Relaxed structures: Li3CuF6

The crystal structure of Li3CuF6 was changed from Pna21 to P21/c or R-3. The composition was held, and the atoms and the lattice relaxed within each structure's symmetry.

Li3CuF6 (Pna21), spin-polarized, relaxed in PBE (VASP):
{"group": "Pna2_1", "cell": {"a": 9.723, "b": 8.453, "c": 5.019}, "sites": [["Cu", "4a", 0.129, 0.7603, 0.5], ["F", "4a", 0.0131, 0.917, 0.3222], ["F", "4a", 0.023, 0.7545, 0.8245], ["F", "4a", 0.026, 0.5922, 0.3414], ["F", "4a", 0.2271, 0.9405, 0.6473], ["F", "4a", 0.241, 0.7674, 0.1845], ["F", "4a", 0.2469, 0.6106, 0.6836], ["Li", "4a", 0.103, 0.5499, 0.9929], ["Li", "4a", 0.1242, 0.14, 0.5073], ["Li", "4a", 0.1508, 0.947, 0.0035]]}

Li3CuF6 (P21/c), spin-polarized, relaxed in PBE (VASP):
{"group": "P2_1/c", "cell": {"a": 5.047, "b": 5.151, "c": 9.199, "beta": 122.86}, "sites": [["Cu", "2a", 0, 0, 0], ["F", "4e", 0.0897, 0.5979, 0.7261], ["F", "4e", 0.2617, 0.1939, 0.5933], ["F", "4e", 0.3737, 0.6804, 0.5512], ["Li", "2d", 0.5, 0, 0.5], ["Li", "4e", 0.2747, 0.5367, 0.2711]]}

Li3CuF6 (R-3), spin-polarized, relaxed in PBE (VASP):
{"group": "R-3", "cell": {"a": 8.5, "c": 10.137}, "sites": [["Cu", "3a", 0, 0, 0], ["Cu", "3b", 0, 0, 0.5], ["F", "18f", 0.0211, 0.1867, 0.3817], ["F", "18f", 0.0267, 0.2025, 0.8976], ["Li", "18f", 0.0421, 0.2648, 0.7106]]}
